Relaxed structures: Cu2IrZn

In Cu2IrZn, every Zn atom was replaced by Mg, Ga, Ag or Hg. Each began in the structure of Cu2IrZn, and the atoms and the lattice relaxed within its symmetry.

Cu2IrZn (P4/mmm), relaxed in MS-B86bl (VASP):
{"group": "P4/mmm", "cell": {"a": 3.665, "c": 3.734}, "sites": [["Cu", "2e", 0, 0.5, 0.5], ["Ir", "1a", 0, 0, 0], ["Zn", "1c", 0.5, 0.5, 0]]}

Cu2IrZn (P4/mmm), relaxed in r2SCAN+SOC (our DFT code):
{"group": "P4/mmm", "cell": {"a": 3.661, "c": 3.764}, "sites": [["Cu", "2e", 0, 0.5, 0.5], ["Ir", "1a", 0, 0, 0], ["Zn", "1c", 0.5, 0.5, 0]]}

Cu2IrZn (P4/mmm), relaxed in HSE03 (our DFT code):
{"group": "P4/mmm", "cell": {"a": 3.663, "c": 3.84}, "sites": [["Cu", "2e", 0, 0.5, 0.5], ["Ir", "1a", 0, 0, 0], ["Zn", "1c", 0.5, 0.5, 0]]}

Cu2IrMg (P4/mmm), relaxed in MS-B86bl (VASP):
{"group": "P4/mmm", "cell": {"a": 3.803, "c": 3.666}, "sites": [["Cu", "2e", 0, 0.5, 0.5], ["Ir", "1a", 0, 0, 0], ["Mg", "1c", 0.5, 0.5, 0]]}

Cu2IrMg (P4/mmm), relaxed in r2SCAN+SOC (our DFT code):
{"group": "P4/mmm", "cell": {"a": 3.791, "c": 3.699}, "sites": [["Cu", "2e", 0, 0.5, 0.5], ["Ir", "1a", 0, 0, 0], ["Mg", "1c", 0.5, 0.5, 0]]}

Cu2IrMg (P4/mmm), relaxed in HSE03 (our DFT code):
{"group": "P4/mmm", "cell": {"a": 3.788, "c": 3.767}, "sites": [["Cu", "2e", 0, 0.5, 0.5], ["Ir", "1a", 0, 0, 0], ["Mg", "1c", 0.5, 0.5, 0]]}

Cu2IrMg (P4/mmm), relaxed in HSE06 (our DFT code):
{"group": "P4/mmm", "cell": {"a": 3.785, "c": 3.768}, "sites": [["Cu", "2e", 0, 0.5, 0.5], ["Ir", "1a", 0, 0, 0], ["Mg", "1c", 0.5, 0.5, 0]]}

Cu2IrGa (P4/mmm), relaxed in MS-B86bl (VASP):
{"group": "P4/mmm", "cell": {"a": 3.641, "c": 3.842}, "sites": [["Cu", "2e", 0, 0.5, 0.5], ["Ga", "1c", 0.5, 0.5, 0], ["Ir", "1a", 0, 0, 0]]}

Cu2IrGa (P4/mmm), relaxed in r2SCAN+SOC (our DFT code):
{"group": "P4/mmm", "cell": {"a": 3.64, "c": 3.866}, "sites": [["Cu", "2e", 0, 0.5, 0.5], ["Ga", "1c", 0.5, 0.5, 0], ["Ir", "1a", 0, 0, 0]]}

Cu2IrGa (P4/mmm), relaxed in HSE03 (our DFT code):
{"group": "P4/mmm", "cell": {"a": 3.636, "c": 3.933}, "sites": [["Cu", "2e", 0, 0.5, 0.5], ["Ga", "1c", 0.5, 0.5, 0], ["Ir", "1a", 0, 0, 0]]}

Cu2IrAg (P4/mmm), unstable to distortion according to a learned potential, relaxed in r2SCAN (our DFT code):
{"group": "P4/mmm", "cell": {"a": 4.39, "c": 2.796}, "sites": [["Ag", "1c", 0.5, 0.5, 0], ["Cu", "2e", 0, 0.5, 0.5], ["Ir", "1a", 0, 0, 0]]}

Cu2IrAg (P4/mmm), unstable to distortion according to a learned potential, relaxed in MS-B86bl (VASP):
{"group": "P4/mmm", "cell": {"a": 4.364, "c": 2.803}, "sites": [["Ag", "1c", 0.5, 0.5, 0], ["Cu", "2e", 0, 0.5, 0.5], ["Ir", "1a", 0, 0, 0]]}

Cu2IrAg (P4/mmm), unstable to distortion according to a learned potential, relaxed in r2SCAN+SOC (our DFT code):
{"group": "P4/mmm", "cell": {"a": 4.409, "c": 2.777}, "sites": [["Ag", "1c", 0.5, 0.5, 0], ["Cu", "2e", 0, 0.5, 0.5], ["Ir", "1a", 0, 0, 0]]}

Cu2IrAg (P4/mmm), unstable to distortion according to a learned potential, relaxed in HSE03 (our DFT code):
{"group": "P4/mmm", "cell": {"a": 4.441, "c": 2.773}, "sites": [["Ag", "1c", 0.5, 0.5, 0], ["Cu", "2e", 0, 0.5, 0.5], ["Ir", "1a", 0, 0, 0]]}

Cu2IrAg (P4/mmm), unstable to distortion according to a learned potential, relaxed in HSE06 (our DFT code):
{"group": "P4/mmm", "cell": {"a": 4.437, "c": 2.771}, "sites": [["Ag", "1c", 0.5, 0.5, 0], ["Cu", "2e", 0, 0.5, 0.5], ["Ir", "1a", 0, 0, 0]]}

Cu2IrHg (P4/mmm), relaxed in PBEsol (our DFT code):
{"group": "P4/mmm", "cell": {"a": 3.923, "c": 3.643}, "sites": [["Cu", "2e", 0, 0.5, 0.5], ["Hg", "1c", 0.5, 0.5, 0], ["Ir", "1a", 0, 0, 0]]}

Cu2IrHg (P4/mmm), relaxed in MS-B86bl (VASP):
{"group": "P4/mmm", "cell": {"a": 3.935, "c": 3.662}, "sites": [["Cu", "2e", 0, 0.5, 0.5], ["Hg", "1c", 0.5, 0.5, 0], ["Ir", "1a", 0, 0, 0]]}

Cu2IrHg (P4/mmm), relaxed in r2SCAN+SOC (our DFT code):
{"group": "P4/mmm", "cell": {"a": 3.937, "c": 3.671}, "sites": [["Cu", "2e", 0, 0.5, 0.5], ["Hg", "1c", 0.5, 0.5, 0], ["Ir", "1a", 0, 0, 0]]}

Cu2IrHg (P4/mmm), relaxed in HSE03 (our DFT code):
{"group": "P4/mmm", "cell": {"a": 3.933, "c": 3.739}, "sites": [["Cu", "2e", 0, 0.5, 0.5], ["Hg", "1c", 0.5, 0.5, 0], ["Ir", "1a", 0, 0, 0]]}

Cu2IrHg (P4/mmm), relaxed in HSE06 (our DFT code):
{"group": "P4/mmm", "cell": {"a": 3.931, "c": 3.734}, "sites": [["Cu", "2e", 0, 0.5, 0.5], ["Hg", "1c", 0.5, 0.5, 0], ["Ir", "1a", 0, 0, 0]]}

Cu2IrHg (P4/mmm), held on the lattice of Cu2IrZn, relaxed in r2SCAN (our DFT code):
{"group": "P4/mmm", "cell": {"a": 3.657, "c": 3.77}, "sites": [["Cu", "2e", 0, 0.5, 0.5], ["Hg", "1c", 0.5, 0.5, 0], ["Ir", "1a", 0, 0, 0]]}

Cu2IrHg (P4/mmm), held on the lattice of Cu2IrZn, relaxed in PBEsol (our DFT code):
{"group": "P4/mmm", "cell": {"a": 3.649, "c": 3.743}, "sites": [["Cu", "2e", 0, 0.5, 0.5], ["Hg", "1c", 0.5, 0.5, 0], ["Ir", "1a", 0, 0, 0]]}

Cu2IrHg (P4/mmm), held on the lattice of Cu2IrZn, relaxed in MS-B86bl (VASP):
{"group": "P4/mmm", "cell": {"a": 3.665, "c": 3.733}, "sites": [["Cu", "2e", 0, 0.5, 0.5], ["Hg", "1c", 0.5, 0.5, 0], ["Ir", "1a", 0, 0, 0]]}

Cu2IrHg (P4/mmm), held on the lattice of Cu2IrZn, relaxed in r2SCAN+SOC (our DFT code):
{"group": "P4/mmm", "cell": {"a": 3.661, "c": 3.764}, "sites": [["Cu", "2e", 0, 0.5, 0.5], ["Hg", "1c", 0.5, 0.5, 0], ["Ir", "1a", 0, 0, 0]]}

Cu2IrHg (P4/mmm), held on the lattice of Cu2IrZn, relaxed in HSE03 (our DFT code):
{"group": "P4/mmm", "cell": {"a": 3.663, "c": 3.84}, "sites": [["Cu", "2e", 0, 0.5, 0.5], ["Hg", "1c", 0.5, 0.5, 0], ["Ir", "1a", 0, 0, 0]]}

Cu2IrHg (P4/mmm), held on the lattice of Cu2IrZn, relaxed in HSE06 (our DFT code):
{"group": "P4/mmm", "cell": {"a": 3.658, "c": 3.843}, "sites": [["Cu", "2e", 0, 0.5, 0.5], ["Hg", "1c", 0.5, 0.5, 0], ["Ir", "1a", 0, 0, 0]]}
